Relaxed structures: W3MoS8

One point defect at a time was put into W3MoS8: S vacancy (site 2 of 4); S vacancy (site 3 of 4); Mo vacancy. The perfect cell has 48 atoms. Its lattice was held, and the atoms relaxed.

A neutral S vacancy (site 3 of 4) in W3MoS8 (P-6m2), 48-atom cell, relaxed in PBE+D3(BJ) (GPAW):
{"group": "P3m1", "cell": {"a": 6.304, "c": 24.222}, "sites": [["Mo", "1a", 0, 0, 0.4998], ["Mo", "3d", 0, 0.5, 0.4996], ["S", "1a", 0, 0, 0.185], ["S", "1a", 0, 0, 0.6844], ["S", "1a", 0, 0, 0.8146], ["S", "1c", "2/3", "1/3", 0.0651], ["S", "1c", "2/3", "1/3", 0.435], ["S", "1c", "2/3", "1/3", 0.5642], ["S", "1c", "2/3", "1/3", 0.935], ["S", "3d", 0, 0.5, 0.8146], ["S", "3d", 0.0059, 0.503, 0.1865], ["S", "3d", 0.1663, 0.3326, 0.435], ["S", "3d", 0.1667, 0.3333, 0.935], ["S", "3d", 0.1667, 0.3333, 0.0651], ["S", "3d", 0.1668, 0.3336, 0.5642], ["S", "3d", 0.5, 0, 0.6844], ["S", "3d", 0.5008, 0.0016, 0.3156], ["W", "1a", 0, 0, 0], ["W", "1c", "2/3", "1/3", 0.2509], ["W", "1c", "2/3", "1/3", 0.7495], ["W", "3d", 0, 0.5, 0], ["W", "3d", 0.1621, 0.3242, 0.2508], ["W", "3d", "1/6", 0.3333, 0.7495]]}

A neutral Mo vacancy in W3MoS8 (P-6m2), 48-atom cell, spin-polarized, relaxed in PBE+D3(BJ) (GPAW):
{"group": "P-6m2", "cell": {"a": 6.304, "c": 24.222}, "sites": [["Mo", "3k", 0.0051, 0.5026, 0.5], ["S", "2g", 0, 0, 0.1854], ["S", "2g", 0, 0, 0.3156], ["S", "2i", "2/3", "1/3", 0.0651], ["S", "2i", "2/3", "1/3", 0.436], ["S", "6n", 0, 0.5, 0.3156], ["S", "6n", 0, 0.5, 0.1854], ["S", "6n", 0.1667, 0.3333, 0.065], ["S", "6n", 0.1667, 0.3335, 0.4364], ["W", "1a", 0, 0, 0], ["W", "2i", "2/3", "1/3", 0.2504], ["W", "3j", 0.5, 0, 0], ["W", "6n", 0.1667, 0.3333, 0.2505]]}
